Relaxed structures: Ba2CuO4

In Ba2CuO4, one Cu atom in 5 was replaced by Co, Ag or Au. All runs used one cell of 35 atoms, in which the atoms and the lattice relaxed.

Ba2CuO4 (I4/mmm), relaxed in HSE06:
{"group": "I4/mmm", "cell": {"a": 4.008, "c": 12.883}, "sites": [["Ba", "4e", 0, 0, 0.3588], ["Cu", "2a", 0, 0, 0], ["O", "4c", 0, 0.5, 0], ["O", "4e", 0, 0, 0.1456]]}

Co substituting for Cu in Ba2CuO4 (I4/mmm), 1 in 5, spin-polarized, relaxed in r2SCAN:
{"group": "I4/m", "cell": {"a": 8.974, "c": 12.915}, "sites": [["Ba", "4e", 0, 0, 0.3594], ["Ba", "16i", 0.1011, 0.3024, 0.1415], ["Co", "2a", 0, 0, 0], ["Cu", "8h", 0.0976, 0.2994, 0.5], ["O", "4c", 0, 0.5, 0], ["O", "4e", 0, 0, 0.1428], ["O", "8h", 0.0944, 0.8107, 0], ["O", "8h", 0.1044, 0.8022, 0.5], ["O", "16i", 0.0996, 0.3007, 0.3524]]}

Co substituting for Cu in Ba2CuO4 (I4/mmm), 1 in 5, spin-polarized, relaxed in PBEsol:
{"group": "I4/m", "cell": {"a": 8.897, "c": 12.767}, "sites": [["Ba", "4e", 0, 0, 0.3592], ["Ba", "16i", 0.1007, 0.3017, 0.1416], ["Co", "2a", 0, 0, 0], ["Cu", "8h", 0.0979, 0.2996, 0.5], ["O", "4c", 0, 0.5, 0], ["O", "4e", 0, 0, 0.1447], ["O", "8h", 0.0947, 0.8099, 0], ["O", "8h", 0.1028, 0.8011, 0.5], ["O", "16i", 0.0997, 0.3007, 0.3506]]}

Co substituting for Cu in Ba2CuO4 (I4/mmm), 1 in 5, spin-polarized, relaxed in HSE06 (doubtful):
{"group": "I4/m", "cell": {"a": 9.115, "c": 12.747}, "sites": [["Ba", "4e", 0, 0, 0.3645], ["Ba", "16i", 0.1066, 0.6938, 0.1413], ["Co", "2a", 0, 0, 0], ["Cu", "8h", 0.1002, 0.6895, 0.5], ["O", "4c", 0, 0.5, 0], ["O", "4e", 0, 0, 0.1376], ["O", "8h", 0.0875, 0.1872, 0], ["O", "8h", 0.1301, 0.1847, 0.5], ["O", "16i", 0.0973, 0.6935, 0.3518]]}

Ag substituting for Cu in Ba2CuO4 (I4/mmm), 1 in 5, relaxed in r2SCAN:
{"group": "I4/m", "cell": {"a": 9.03, "c": 12.956}, "sites": [["Ag", "2a", 0, 0, 0], ["Ba", "4e", 0, 0, 0.36], ["Ba", "16i", 0.1016, 0.3019, 0.142], ["Cu", "8h", 0.0972, 0.3002, 0.5], ["O", "4c", 0, 0.5, 0], ["O", "4e", 0, 0, 0.1571], ["O", "8h", 0.0946, 0.7965, 0.5], ["O", "8h", 0.1033, 0.7923, 0], ["O", "16i", 0.0985, 0.3001, 0.3532]]}

Ag substituting for Cu in Ba2CuO4 (I4/mmm), 1 in 5, relaxed in PBEsol:
{"group": "I4/m", "cell": {"a": 8.967, "c": 12.796}, "sites": [["Ag", "2a", 0, 0, 0], ["Ba", "4e", 0, 0, 0.3596], ["Ba", "16i", 0.1012, 0.302, 0.1422], ["Cu", "8h", 0.0971, 0.2993, 0.5], ["O", "4c", 0, 0.5, 0], ["O", "4e", 0, 0, 0.1586], ["O", "8h", 0.0979, 0.7982, 0.5], ["O", "8h", 0.103, 0.7926, 0], ["O", "16i", 0.0978, 0.2998, 0.3511]]}

Ag substituting for Cu in Ba2CuO4 (I4/mmm), 1 in 5, relaxed in HSE06:
{"group": "I4/m", "cell": {"a": 9.056, "c": 12.888}, "sites": [["Ag", "2a", 0, 0, 0], ["Ba", "4e", 0, 0, 0.3613], ["Ba", "16i", 0.1018, 0.302, 0.1419], ["Cu", "8h", 0.0984, 0.3029, 0.5], ["O", "4c", 0, 0.5, 0], ["O", "4e", 0, 0, 0.1565], ["O", "8h", 0.0859, 0.7912, 0.5], ["O", "8h", 0.1015, 0.7956, 0], ["O", "16i", 0.1002, 0.3013, 0.3542]]}

Au substituting for Cu in Ba2CuO4 (I4/mmm), 1 in 5, relaxed in r2SCAN:
{"group": "I4/m", "cell": {"a": 9.046, "c": 12.954}, "sites": [["Au", "2a", 0, 0, 0], ["Ba", "4e", 0, 0, 0.3598], ["Ba", "16i", 0.1016, 0.3028, 0.1423], ["Cu", "8h", 0.0951, 0.2995, 0.5], ["O", "4c", 0, 0.5, 0], ["O", "4e", 0, 0, 0.1568], ["O", "8h", 0.0949, 0.7967, 0.5], ["O", "8h", 0.1004, 0.7981, 0], ["O", "16i", 0.0979, 0.2999, 0.3534]]}

Au substituting for Cu in Ba2CuO4 (I4/mmm), 1 in 5, relaxed in PBEsol:
{"group": "I4/m", "cell": {"a": 8.981, "c": 12.8}, "sites": [["Au", "2a", 0, 0, 0], ["Ba", "4e", 0, 0, 0.3596], ["Ba", "16i", 0.1017, 0.303, 0.1424], ["Cu", "8h", 0.0949, 0.2985, 0.5], ["O", "4c", 0, 0.5, 0], ["O", "4e", 0, 0, 0.1581], ["O", "8h", 0.0987, 0.7985, 0.5], ["O", "8h", 0.1001, 0.7972, 0], ["O", "16i", 0.0972, 0.2997, 0.3513]]}

Au substituting for Cu in Ba2CuO4 (I4/mmm), 1 in 5, relaxed in HSE06:
{"group": "I4/m", "cell": {"a": 9.079, "c": 12.866}, "sites": [["Au", "2a", 0, 0, 0], ["Ba", "4e", 0, 0, 0.3608], ["Ba", "16i", 0.1017, 0.3029, 0.142], ["Cu", "8h", 0.0966, 0.3019, 0.5], ["O", "4c", 0, 0.5, 0], ["O", "4e", 0, 0, 0.1566], ["O", "8h", 0.086, 0.7919, 0.5], ["O", "8h", 0.0996, 0.8019, 0], ["O", "16i", 0.0997, 0.3007, 0.3544]]}
